Trigonal Ru3Mo3Al2 from first principles

This crystal was built from W3Mo3Al2 (R32) by replacing W by Ru.

Our DFT code relaxed the cell in r2SCAN, with our DFT code's soft PAW datasets, plane waves to 500 eV, Gaussian smearing of 0.1 eV. A copy was also relaxed with the hybrid HSE06 (our DFT code).

Computing times, on virtual CPUs of a shared AMD EPYC server
Method | k-points | One run
r2SCAN (our DFT code) | 7×7×7 | 54 s on 1 CPU
mBEEF (VASP) | 7×7×7 | not given
SCAN (VASP) | 7×7×7 | not given
HSE06 (our DFT code) | 6×6×6 | 87 s on 4 CPUs
PBEsol+DMFT (w2dynamics) | 8×8×8 | not given
One run is the wall time to compute the 8-atom cell from scratch, at fixed geometry with those k-points, plus any analysis of its bands, orbitals and charges, which differs between methods. DMFT's k-points and times are for primitive cells, which can have fewer atoms, and one run covers its bands and all the iterations of its loop.

The resistivity is only the part that phonons cause in a perfect, ordered crystal, by the Boltzmann equation with harmonic phonons and no thermal expansion. In tests, half of 74 compounds measured 1.1 to 2 times r2SCAN's value, or 1.2 to 2.1 times PBEsol's, in part from their defects. A quarter measured more, carbides often several times as much, and a few about a third less than was computed. With a mean free path under about 3 nm a real metal's resistivity begins to saturate. That is left out, and may be why PBEsol puts titanium's and vanadium's about 25% high. Vanadium's is 60% high in r2SCAN, which makes its coupling too strong. The mean over directions is the inverse of the mean conductivity, and is near a polycrystal's value. HSE06 tends to make a metal's bands too wide and its moments too large, so a GGA is often nearer to measurement.

The crystal is trigonal (R32). Its primitive cell in POSCAR format:
Ru3Mo3Al2
1.0
3.4564 1.9955 2.8044
-3.4564 1.9955 2.8044
0 -3.991 2.8044
Al Mo Ru
2 3 3
Direct
0.2346 0.2346 0.2346
0.7654 0.7654 0.7654
0.2608 0.7392 0.5
0.5 0.2608 0.7392
0.7392 0.5 0.2608
0.2595 0.7405 0
0 0.2595 0.7405
0.7405 0 0.2595

At 0 K, r2SCAN finds no imaginary vibration in a supercell of 64 atoms.

Property | r2SCAN | HSE06
Formation energy (eV/atom) | −0.211 | −0.249
Volume per atom (Å³) | 14.51 | 14.24
Resistivity from phonons at 300 K (mean over directions), in μΩ cm | 47.8 | n/a
Bulk modulus (GPa) | n/a | 254

It has no band gap in r2SCAN, and the states at the Fermi level are mainly Mo d and Ru d. It has none in HSE06 either. Dynamical mean-field theory (PBEsol+DMFT in w2dynamics; U = 3.2 eV and J = 0.53 eV on Mo d; U = 4.7 eV and J = 0.62 eV on Ru d) describes the paramagnet at 600 K. Such results depend on U and J. The paramagnet is a Fermi liquid. It has a mass enhancement of 1.1 and no large unscreened d moment.